Relaxed structures: In2Ga5As6Sb

One point defect at a time was put into In2Ga5As6Sb: As vacancy (site 2 of 6); Ga-on-As antisite (site 4 of 6); As vacancy (site 6 of 6). The perfect cell has 28 atoms. Its lattice was held, and the atoms relaxed.

In2Ga5As6Sb (Imm2), relaxed in r2SCAN:
{"group": "Imm2", "cell": {"a": 4.134, "b": 4.144, "c": 41.134}, "sites": [["As", "2b", 0, 0.5, 0.0273], ["As", "2b", 0, 0.5, 0.1823], ["As", "2b", 0, 0.5, 0.3267], ["As", "2b", 0, 0.5, 0.4604], ["As", "2b", 0, 0.5, 0.7601], ["As", "2b", 0, 0.5, 0.8936], ["Ga", "2a", 0, 0, 0.2933], ["Ga", "2a", 0, 0, 0.427], ["Ga", "2a", 0, 0, 0.561], ["Ga", "2a", 0, 0, 0.8602], ["Ga", "2a", 0, 0, 0.9939], ["In", "2a", 0, 0, 0.1437], ["In", "2a", 0, 0, 0.7211], ["Sb", "2b", 0, 0.5, 0.5993]]}

In2Ga5As6Sb (Imm2), relaxed in PBEsol:
{"group": "Imm2", "cell": {"a": 4.127, "b": 4.138, "c": 40.98}, "sites": [["As", "2b", 0, 0.5, 0.0274], ["As", "2b", 0, 0.5, 0.1823], ["As", "2b", 0, 0.5, 0.3267], ["As", "2b", 0, 0.5, 0.4604], ["As", "2b", 0, 0.5, 0.76], ["As", "2b", 0, 0.5, 0.8935], ["Ga", "2a", 0, 0, 0.2932], ["Ga", "2a", 0, 0, 0.427], ["Ga", "2a", 0, 0, 0.5611], ["Ga", "2a", 0, 0, 0.8602], ["Ga", "2a", 0, 0, 0.9939], ["In", "2a", 0, 0, 0.1438], ["In", "2a", 0, 0, 0.7211], ["Sb", "2b", 0, 0.5, 0.5994]]}

A neutral As vacancy (site 2 of 6) in In2Ga5As6Sb (Imm2), 28-atom cell, spin-polarized, relaxed in r2SCAN:
27
Lattice="4.1437 4.1342 0 4.1437 -4.1342 0 -2.0718 -2.0671 -20.5669" pbc="T T T"
Ga 2.059 -2.081 -20.33
Ga 6.2 -2.058 -20.325
As 2.03 -4.123 -18.906
As 2.035 0.007 -18.928
Ga 4.104 -4.092 -17.531
Ga 4.086 0.038 -17.52
As -0.079 -2.008 -16.117
As 4.078 -2.022 -16.107
Ga 1.986 -2.007 -14.738
Ga 6.139 -1.973 -14.703
As 2.032 0.062 -13.322
As 1.88 -4.025 -13.247
Ga 4.051 -3.606 -12.252
Ga 3.96 0.19 -11.633
As 4.21 -2.03 -10.478
In 2.672 1.802 -9.481
In 1.897 -2.23 -9.101
As 6.347 -0.301 -7.692
As 2.148 -0.062 -7.616
In 4.255 -0.189 -6.065
In 0.062 -0.021 -6.021
Sb 4.19 1.966 -4.23
Sb 4.153 -2.142 -4.107
Ga 2.049 -2.101 -2.555
Ga 2.127 2.019 -2.59
As 2.065 -0.022 -1.152
As 6.213 -0.035 -1.16

A neutral As vacancy (site 2 of 6) in In2Ga5As6Sb (Imm2), 28-atom cell, spin-polarized, relaxed in PBEsol:
27
Lattice="4.1382 4.127 0 4.1382 -4.127 0 -2.0691 -2.0635 -20.4902" pbc="T T T"
Ga 2.058 -2.077 -20.25
Ga 6.192 -2.051 -20.244
As 2.04 0.007 -18.853
As 2.032 -4.115 -18.826
Ga 4.109 -4.085 -17.454
Ga 4.088 0.041 -17.438
As -0.066 -2.002 -16.038
As 4.086 -2.02 -16.033
Ga 2.003 -2.005 -14.661
Ga 6.143 -1.974 -14.627
As 1.889 -4.023 -13.177
As 2.068 0.061 -13.244
Ga 4.068 -3.595 -12.195
Ga 3.993 0.212 -11.555
As 4.202 -2.016 -10.412
In 2.652 1.794 -9.466
In 1.837 -2.246 -9.128
As 6.318 -0.308 -7.687
As 2.115 -0.082 -7.622
In 4.223 -0.202 -6.08
In 0.042 -0.004 -6.025
Sb 4.177 1.959 -4.239
Sb 4.14 -2.132 -4.092
Ga 2.13 2.019 -2.586
Ga 2.031 -2.094 -2.549
As 6.204 -0.034 -1.158
As 2.061 -0.019 -1.15

A neutral Ga-on-As antisite (site 4 of 6) in In2Ga5As6Sb (Imm2), 28-atom cell, spin-polarized, relaxed in r2SCAN:
28
Lattice="4.1437 4.1342 0 4.1437 -4.1342 0 -2.0718 -2.0671 -20.5669" pbc="T T T"
Ga 2.06 -2.067 -20.324
Ga 2.083 2.067 -20.324
As 2.072 -4.134 -18.959
As 2.072 0 -18.958
Ga 0 -0.003 -17.565
Ga 4.144 0.003 -17.565
Ga 0 -2.067 -16.185
As 4.144 -2.067 -16.191
Ga 2.073 -2.067 -14.815
Ga 6.214 -2.067 -14.815
As 2.072 -4.134 -13.42
As 2.072 0 -13.421
Ga 0.001 -0.013 -12.052
Ga 4.143 0.013 -12.052
As 0 -2.067 -10.669
As 4.144 -2.067 -10.699
In 2.079 -2.069 -9.1
In 6.208 -2.065 -9.1
As 2.072 0 -7.501
As 6.216 0 -7.494
In 0.003 -0.004 -5.929
In 4.14 0.004 -5.929
Sb 4.144 -2.067 -4.083
Sb 4.144 2.067 -4.076
Ga 2.074 -2.073 -2.504
Ga 6.213 -2.061 -2.504
As 2.072 0 -1.148
As 6.216 0 -1.122

A neutral Ga-on-As antisite (site 4 of 6) in In2Ga5As6Sb (Imm2), 28-atom cell, spin-polarized, relaxed in PBEsol:
28
Lattice="4.1382 4.127 0 4.1382 -4.127 0 -2.0691 -2.0635 -20.4902" pbc="T T T"
Ga 2.055 -2.062 -20.25
Ga 2.083 2.062 -20.25
As 2.069 -4.127 -18.89
As 2.069 0 -18.885
Ga -0.002 -0.008 -17.5
Ga 4.14 0.008 -17.5
Ga 0 -2.064 -16.123
As 4.138 -2.064 -16.129
Ga 2.065 -2.065 -14.76
Ga 2.073 2.065 -14.76
As 2.069 -4.127 -13.368
As 2.069 0 -13.373
Ga 0.001 -0.014 -12.006
Ga 4.137 0.014 -12.006
As 4.138 -2.064 -10.658
As 0 -2.064 -10.624
In 2.078 -2.067 -9.064
In 6.198 -2.06 -9.064
As 2.069 0 -7.471
As 6.207 0 -7.462
In 0.005 -0.006 -5.907
In 4.133 0.006 -5.907
Sb 4.138 -2.064 -4.073
Sb 4.138 2.064 -4.063
Ga 2.072 -2.071 -2.498
Ga 6.204 -2.056 -2.498
As 2.069 0 -1.148
As 6.207 0 -1.117

A neutral As vacancy (site 6 of 6) in In2Ga5As6Sb (Imm2), 28-atom cell, spin-polarized, relaxed in r2SCAN:
27
Lattice="4.1437 4.1342 0 4.1437 -4.1342 0 -2.0718 -2.0671 -20.5669" pbc="T T T"
Ga 2.708 -2.069 -19.934
As 2.23 -4.29 -19.129
As 2.229 0.151 -19.129
Ga 0.145 -0.006 -17.693
Ga 4.289 0 -17.694
As 0.114 -2.07 -16.281
As 4.228 -2.069 -16.282
Ga 2.154 -2.068 -14.869
Ga 2.146 2.063 -14.891
As 2.101 -4.141 -13.478
As 2.097 0.002 -13.471
Ga 0.001 -0.003 -12.064
Ga 4.155 -0.002 -12.074
As -0.049 -2.077 -10.675
As 4.092 -2.062 -10.675
In 6.145 -2.097 -9.043
In 2.002 -2.042 -9.04
As 1.856 -0.001 -7.382
As 6.11 -0.003 -7.446
In 4.01 -0.002 -5.896
In 3.912 -4.136 -5.683
Sb 3.76 -1.955 -3.885
Sb 3.761 1.951 -3.885
Ga 5.798 -2.211 -2.229
Ga 1.655 -1.926 -2.229
As 6.345 -0.002 -1.179
Ga 0.534 -0.002 -0.544

A neutral As vacancy (site 6 of 6) in In2Ga5As6Sb (Imm2), 28-atom cell, spin-polarized, relaxed in PBEsol:
27
Lattice="4.1382 4.127 0 4.1382 -4.127 0 -2.0691 -2.0635 -20.4902" pbc="T T T"
Ga 2.72 -2.066 -19.871
As 2.217 -4.3 -19.083
As 2.216 0.167 -19.083
Ga 0.134 -0.005 -17.648
Ga 4.274 -0.002 -17.65
As 0.112 -2.068 -16.235
As 4.215 -2.066 -16.236
Ga 2.148 -2.064 -14.821
Ga 2.141 2.057 -14.848
As 2.097 -4.136 -13.434
As 2.091 0.002 -13.424
Ga -0.001 -0.003 -12.015
Ga 4.151 -0.003 -12.029
As -0.05 -2.075 -10.628
As 4.084 -2.058 -10.628
In 6.137 -2.102 -9
In 1.999 -2.03 -8.995
As 6.124 -0.004 -7.416
As 1.846 -0.001 -7.331
In 4.021 -0.001 -5.883
In 3.902 -4.128 -5.625
Sb 3.753 -1.931 -3.852
Sb 3.754 1.929 -3.852
Ga 5.788 -2.235 -2.196
Ga 1.65 -1.892 -2.194
As 6.36 -0.001 -1.198
Ga 0.542 0.001 -0.538
